Relaxed structures: Li4AgBr5

Hydrostatic pressure was applied to Li4AgBr5. The atoms and the lattice relaxed at each pressure.

Li4AgBr5 (I4/mmm), at 0.5 GPa, relaxed in PBE (ABINIT):
{"group": "I4/mmm", "cell": {"a": 3.953, "c": 27.94}, "sites": [["Ag", "2a", 0, 0, 0], ["Br", "2b", 0, 0, 0.5], ["Br", "4e", 0, 0, 0.1054], ["Br", "4e", 0, 0, 0.2984], ["Li", "4e", 0, 0, 0.2019], ["Li", "4e", 0, 0, 0.3953]]}

Li4AgBr5 (I4/mmm), at 1 GPa, relaxed in PBE (ABINIT):
{"group": "I4/mmm", "cell": {"a": 3.934, "c": 27.773}, "sites": [["Ag", "2a", 0, 0, 0], ["Br", "2b", 0, 0, 0.5], ["Br", "4e", 0, 0, 0.1054], ["Br", "4e", 0, 0, 0.2984], ["Li", "4e", 0, 0, 0.2021], ["Li", "4e", 0, 0, 0.3954]]}

Li4AgBr5 (I4/mmm), at 2 GPa, relaxed in PBE (ABINIT):
{"group": "I4/mmm", "cell": {"a": 3.899, "c": 27.48}, "sites": [["Ag", "2a", 0, 0, 0], ["Br", "2b", 0, 0, 0.5], ["Br", "4e", 0, 0, 0.1055], ["Br", "4e", 0, 0, 0.2985], ["Li", "4e", 0, 0, 0.2022], ["Li", "4e", 0, 0, 0.3958]]}
